Relaxed structures: BN

In strained BN, one N atom in 18 was replaced by C, O or Si. All runs used one cell of 36 atoms, in which the atoms and the lattice normal to the strained plane relaxed.

BN (P63mc), under -0.75% of biaxial strain in the (0001) plane, relaxed in PBEsol (Quantum ESPRESSO):
{"group": "P6_3mc", "cell": {"a": 2.523, "c": 4.209}, "sites": [["B", "2b", "1/3", "2/3", 0.4996], ["N", "2b", "1/3", "2/3", 0.1254]]}

C substituting for N in BN (P63mc), under -0.75% of biaxial strain in the (0001) plane, 1 in 18, spin-polarized, relaxed in PBEsol (Quantum ESPRESSO):
{"group": "R3m", "cell": {"a": 7.569, "c": 12.684}, "sites": [["B", "3a", 0, 0, 0.1107], ["B", "3a", 0, 0, 0.4444], ["B", "3a", 0, 0, 0.7778], ["B", "9b", 0.1095, 0.5547, 0.9425], ["B", "9b", 0.1107, 0.5554, 0.611], ["B", "9b", 0.111, 0.5555, 0.2774], ["B", "18c", 0.0004, 0.3329, 0.444], ["C", "3a", 0, 0, 0.3212], ["N", "3a", 0, 0, 0.6535], ["N", "3a", 0, 0, 0.9864], ["N", "9b", 0.1096, 0.5548, 0.8188], ["N", "9b", 0.1099, 0.5549, 0.1546], ["N", "9b", 0.111, 0.5555, 0.4865], ["N", "18c", 0.0009, 0.3333, 0.6533]]}

O substituting for N in BN (P63mc), under -0.75% of biaxial strain in the (0001) plane, 1 in 18, relaxed in PBEsol (Quantum ESPRESSO):
{"group": "R3m", "cell": {"a": 7.569, "c": 12.66}, "sites": [["B", "3a", 0, 0, 0.1108], ["B", "3a", 0, 0, 0.4489], ["B", "3a", 0, 0, 0.7777], ["B", "9b", 0.0966, 0.5483, 0.9414], ["B", "9b", 0.1109, 0.2218, 0.6107], ["B", "9b", 0.1111, 0.2221, 0.9438], ["B", "18c", 0, 0.3329, 0.7771], ["N", "3a", 0, 0, 0.6538], ["N", "3a", 0, 0, 0.9868], ["N", "9b", 0.1107, 0.5553, 0.8202], ["N", "9b", 0.111, 0.5555, 0.4866], ["N", "9b", 0.1111, 0.2222, 0.4865], ["N", "18c", 0.0004, 0.3335, 0.9866], ["O", "3a", 0, 0, 0.3226]]}

Si substituting for N in BN (P63mc), under -0.75% of biaxial strain in the (0001) plane, 1 in 18, relaxed in PBEsol (Quantum ESPRESSO):
{"group": "R3m", "cell": {"a": 7.569, "c": 12.95}, "sites": [["B", "3a", 0, 0, 0.1096], ["B", "3a", 0, 0, 0.4622], ["B", "3a", 0, 0, 0.7788], ["B", "9b", 0.0777, 0.5389, 0.9338], ["B", "9b", 0.1088, 0.5544, 0.2801], ["B", "9b", 0.111, 0.5555, 0.6109], ["B", "18c", 0.0001, 0.3362, 0.1104], ["N", "3a", 0, 0, 0.6552], ["N", "3a", 0, 0, 0.9856], ["N", "9b", 0.1051, 0.5525, 0.8146], ["N", "9b", 0.1063, 0.5531, 0.1589], ["N", "9b", 0.1103, 0.5552, 0.4867], ["N", "18c", 0.0006, 0.337, 0.3199], ["Si", "3a", 0, 0, 0.3219]]}
